Magnetic moments of K3Fe2ZnF9 (P4/mmm)

The starting structure is that of K3MgCu2F9 (P4/mmm), with Cu replaced by Fe, and Mg replaced by Zn.

VASP relaxed the atoms and the lattice in PBE+U, with PBE PAW potentials (F, K_sv, Fe_pv, Zn), a 520 eV cutoff, Gaussian smearing of 0.05 eV, U = 5.3 eV on Fe d and 6×6×2 k-points along the computed cell's own vectors. r2SCAN was run once at that geometry, with no U, from the same starting spins. The spins are collinear and spin–orbit coupling is left out, so no moment has an orbital part. An atom's moment is the part within a sphere round it, so the atoms' moments needn't add up to the cell's. In a test, such moments on V to Ni lay typically 0.2 to 0.4 μB from measured ordered moments. In a test, a search of spin orders like the one below ended with antiparallel spins for three in four known antiferromagnets, and with parallel ones for seven in eight ferromagnets.

Computing times, on virtual CPUs of a shared server
Method | k-points | Work | Runs | Total CPU time
PBE+U (VASP) | 6×6×2 | 1 cell of 15 atoms, relaxed | 7 | 2.6 h
r2SCAN (VASP) | 6×6×2 | 1 cell of 15 atoms, fixed geometry | 1 | 96 min
A total includes any relaxation, mostly from another method's geometry, and further runs for band edges, spin states, other properties or references, whose cells and meshes can differ.

The PBE+U formation energy is against the pure elements, each relaxed by the same method but with no U on Fe. It includes the fitted corrections of Wang et al. (2021) that the Materials Project uses: −0.462 eV for each F and −2.256 eV for each Fe. In a test on known compounds, such values lay typically 0.05 eV per atom from measured enthalpies, and over 0.18 in one case of ten. It doesn't show whether the crystal is stable against other compounds.

The crystal is tetragonal (P4/mmm). Its 15-atom cell in fractional coordinates:
a, b, c = 4.208, 4.208, 12.303 Å; α, β, γ = 90°, 90°, 90°
F 0.5 0 0
F 0.5 0 0.3331
F 0.5 0 0.6669
F 0.5 0.5 0.8346
F 0.5 0.5 0.1654
F 0.5 0.5 0.5
F 0 0.5 0
F 0 0.5 0.3331
F 0 0.5 0.6669
K 0 0 0.833
K 0 0 0.167
K 0 0 0.5
Fe 0.5 0.5 0.3328
Fe 0.5 0.5 0.6672
Zn 0.5 0.5 0

Spin moments in μB, in the same order of atoms:
PBE+U: 0.00 0.03 −0.03 −0.02 0.02 0.00 0.00 0.03 −0.03 0.00 0.00 0.00 3.78 −3.78 0.00
r2SCAN: 0.00 0.05 −0.05 −0.04 0.04 0.00 0.00 0.05 −0.05 0.00 0.00 0.00 3.70 −3.70 0.00

Net spin moment of the 15-atom cell: PBE+U gives 0.00 μB, r2SCAN gives 0.00 μB
Formation energy: PBE+U gives −2.812 eV/atom
Volume: PBE+U gives 14.52 Å³ per atom

In PBE+U the state given has antiparallel spins that cancel, and a gap at the computed k-points. Its spins started with sizes of 5 μB on Fe. The crystal was first relaxed from a start with parallel spins, and one other pattern of signs was then tried at that geometry. That lay 5 meV per atom of Fe below the first state, so it was relaxed in its turn and is the one given. The first had parallel spins, with a net moment of 8.00 μB for this cell. So small a difference leaves the true order open. The relaxation kept the symmetry of the atoms and their starting spins. Any distortions of under 0.02 Å were then averaged out.